Relaxed structures: Ge5Si3

In Ge5Si3, every Ge atom was replaced by Sn or Pb. Each began in the structure of Ge5Si3, and the atoms and the lattice relaxed within its symmetry.

Ge5Si3 (P-43m), relaxed in optB86b-vdW (VASP):
{"group": "P-43m", "cell": {"a": 5.638}, "sites": [["Ge", "1a", 0, 0, 0], ["Ge", "4e", 0.2534, 0.2534, 0.2534], ["Si", "3c", 0, 0.5, 0.5]]}

Ge5Si3 (P-43m), relaxed in SOGGA (VASP):
{"group": "P-43m", "cell": {"a": 5.551}, "sites": [["Ge", "1a", 0, 0, 0], ["Ge", "4e", 0.2529, 0.2529, 0.2529], ["Si", "3c", 0, 0.5, 0.5]]}

Sn5Si3 (P-43m), relaxed in r2SCAN (VASP):
{"group": "P-43m", "cell": {"a": 6.15}, "sites": [["Si", "3c", 0, 0.5, 0.5], ["Sn", "1a", 0, 0, 0], ["Sn", "4e", 0.2598, 0.2598, 0.2598]]}

Sn5Si3 (P-43m), relaxed in optB86b-vdW (VASP):
{"group": "P-43m", "cell": {"a": 6.185}, "sites": [["Si", "3c", 0, 0.5, 0.5], ["Sn", "1a", 0, 0, 0], ["Sn", "4e", 0.2596, 0.2596, 0.2596]]}

Sn5Si3 (P-43m), relaxed in SOGGA (VASP):
{"group": "P-43m", "cell": {"a": 6.105}, "sites": [["Si", "3c", 0, 0.5, 0.5], ["Sn", "1a", 0, 0, 0], ["Sn", "4e", 0.2601, 0.2601, 0.2601]]}

Pb5Si3 (P-43m), relaxed in PBEsol (Quantum ESPRESSO):
{"group": "P-43m", "cell": {"a": 6.373}, "sites": [["Pb", "1a", 0, 0, 0], ["Pb", "4e", 0.2628, 0.2628, 0.2628], ["Si", "3c", 0, 0.5, 0.5]]}

Pb5Si3 (P-43m), relaxed in optB86b-vdW (VASP):
{"group": "P-43m", "cell": {"a": 6.45}, "sites": [["Pb", "1a", 0, 0, 0], ["Pb", "4e", 0.2616, 0.2616, 0.2616], ["Si", "3c", 0, 0.5, 0.5]]}

Pb5Si3 (P-43m), relaxed in SOGGA (VASP):
{"group": "P-43m", "cell": {"a": 6.337}, "sites": [["Pb", "1a", 0, 0, 0], ["Pb", "4e", 0.2629, 0.2629, 0.2629], ["Si", "3c", 0, 0.5, 0.5]]}
